GdCuGa2 (Cmmm)

This crystal was derived from GdNiGa2 (Cmmm; itself made from LaNiGa2 by substitution) by replacing Ni by Cu.

Method
We optimised the atoms and lattice with plane-wave PBE in VASP, keeping the symmetry. For comparison we relaxed it with the machine-learned potential PET-OMat-S.

Computing times, on virtual CPUs of a shared server
Method | k-points | One run
PBE (VASP) | 8×9×8 | 6.8 min on 16 CPUs
PET-OMat-S | n/a | under 1 s on 1 CPU
One run is the wall time to compute the 8-atom cell from scratch, at fixed geometry with those k-points, plus any analysis of its bands, orbitals and charges, which differs between methods.

The density of states is a broadened average over interpolated bands, and can be 20% or more from the value at the Fermi level itself. PBE: Without U the 4f levels lie too near the Fermi level. The spins were started parallel, and another order may lie lower.

Structure
The crystal is orthorhombic (Cmmm). Its primitive cell in JSON:
{"lattice_angstrom": [[4.1798, 0.0, 0.0], [0.0, 0.0, 4.068], [2.0899, -9.0022, 0.0]], "species": ["Cu", "Cu", "Ga", "Ga", "Ga", "Ga", "Gd", "Gd"], "fractional": [[0.5797, 0.5, 0.8405], [0.4203, 0.5, 0.1595], [0.5, 0.0, 0.0], [0.0, 0.5, 0.0], [0.7132, 0.5, 0.5736], [0.2868, 0.5, 0.4264], [0.8567, 0.0, 0.2866], [0.1433, 0.0, 0.7134]]}

Properties
Property | Method and value
Formation energy (eV/atom) | PBE gives −0.507, PET-OMat-S gives −0.511
Spin moment per atom (μB) | PBE gives 1.79
Volume per atom (Å³) | PBE gives 19.13, PET-OMat-S gives 19.08
Bulk modulus (GPa) | PET-OMat-S gives 77
Density of states at E_F (states/eV per atom) | PBE gives 0.59

It has no band gap in PBE.

Stability
At 0 K, PET-OMat-S finds no imaginary vibration in a supercell of 32 atoms.